Relaxed structures: Zn2Sn3O8

One point defect at a time was put into Zn2Sn3O8: O vacancy (next to 3 Sn); Zn vacancy (4-fold site). The perfect cell has 26 atoms. Its lattice was held, and the atoms relaxed.

Zn2Sn3O8 (P63mc), relaxed in PBEsol (VASP):
{"group": "P6_3mc", "cell": {"a": 6.268, "c": 9.302}, "sites": [["O", "2a", 0, 0, 0.3601], ["O", "2b", "1/3", "2/3", 0.1257], ["O", "6c", 0.0321, 0.516, 0.3714], ["O", "6c", 0.1665, 0.3329, 0.6381], ["Sn", "6c", 0.1641, 0.3281, 0.2448], ["Zn", "2b", "1/3", "2/3", 0.5408], ["Zn", "2b", "1/3", "2/3", 0.9041]]}

A neutral O vacancy (next to 3 Sn) in Zn2Sn3O8 (P63mc), 26-atom cell, relaxed in PBEsol (VASP):
{"group": "P3m1", "cell": {"a": 6.268, "c": 9.302}, "sites": [["O", "1a", 0, 0, 0.3593], ["O", "1b", "1/3", "2/3", 0.1265], ["O", "1c", "2/3", "1/3", 0.633], ["O", "3d", 0.0296, 0.5148, 0.3695], ["O", "3d", 0.1678, 0.3357, 0.6354], ["O", "3d", 0.3272, 0.1636, 0.1329], ["O", "3d", 0.5153, 0.0306, 0.8743], ["Sn", "3d", 0.1639, 0.3278, 0.2438], ["Sn", "3d", 0.3211, 0.1605, 0.7479], ["Zn", "1b", "1/3", "2/3", 0.5382], ["Zn", "1b", "1/3", "2/3", 0.9048], ["Zn", "1c", "2/3", "1/3", 0.0417], ["Zn", "1c", "2/3", "1/3", 0.4121]]}

A neutral Zn vacancy (4-fold site) in Zn2Sn3O8 (P63mc), 26-atom cell, spin-polarized, relaxed in PBEsol (VASP):
{"group": "P3m1", "cell": {"a": 6.268, "c": 9.302}, "sites": [["O", "1a", 0, 0, 0.3524], ["O", "1a", 0, 0, 0.8588], ["O", "1b", "1/3", "2/3", 0.1307], ["O", "1c", "2/3", "1/3", 0.6235], ["O", "3d", 0.0312, 0.5156, 0.3727], ["O", "3d", 0.1686, 0.3371, 0.6414], ["O", "3d", 0.3389, 0.1695, 0.1369], ["O", "3d", 0.5278, 0.0557, 0.877], ["Sn", "3d", 0.1667, 0.3334, 0.2404], ["Sn", "3d", 0.3288, 0.1644, 0.7458], ["Zn", "1b", "1/3", "2/3", 0.5377], ["Zn", "1c", "2/3", "1/3", 0.0336], ["Zn", "1c", "2/3", "1/3", 0.4037]]}
